Relaxed structures: BaZrO3

Biaxial strain was applied to BaZrO3 in the (110) plane. Positive strain is tensile. The atoms and the rest of the lattice relaxed, so that the only stress is the imposed one.

BaZrO3 (Pm-3m), -1% biaxial strain in the (110) plane, relaxed in PBEsol (VASP):
{"group": "Cmmm", "cell": {"a": 5.867, "b": 5.967, "c": 4.149}, "sites": [["Ba", "2c", 0, 0.5, 0.5], ["O", "2d", 0, 0, 0.5], ["O", "4e", 0.25, 0.25, 0], ["Zr", "2a", 0, 0, 0]]}

BaZrO3 (Pm-3m), +1% biaxial strain in the (110) plane, relaxed in PBEsol (VASP):
{"group": "Cmmm", "cell": {"a": 5.886, "b": 5.986, "c": 4.232}, "sites": [["Ba", "2c", 0, 0.5, 0.5], ["O", "2d", 0, 0, 0.5], ["O", "4e", 0.25, 0.25, 0], ["Zr", "2a", 0, 0, 0]]}

BaZrO3 (Pm-3m), +2% biaxial strain in the (110) plane, relaxed in PBEsol (VASP):
{"group": "Cmmm", "cell": {"a": 5.847, "b": 6.045, "c": 4.274}, "sites": [["Ba", "2c", 0, 0.5, 0.5], ["O", "2d", 0, 0, 0.5], ["O", "4e", 0.25, 0.25, 0], ["Zr", "2a", 0, 0, 0]]}

BaZrO3 (Pm-3m), +2% biaxial strain in the (110) plane, other dimensions held, relaxed in PBEsol (VASP):
{"group": "Cmmm", "cell": {"a": 5.926, "b": 6.045, "c": 4.274}, "sites": [["Ba", "2c", 0, 0.5, 0.5], ["O", "2d", 0, 0, 0.5], ["O", "4e", 0.25, 0.25, 0], ["Zr", "2a", 0, 0, 0]]}
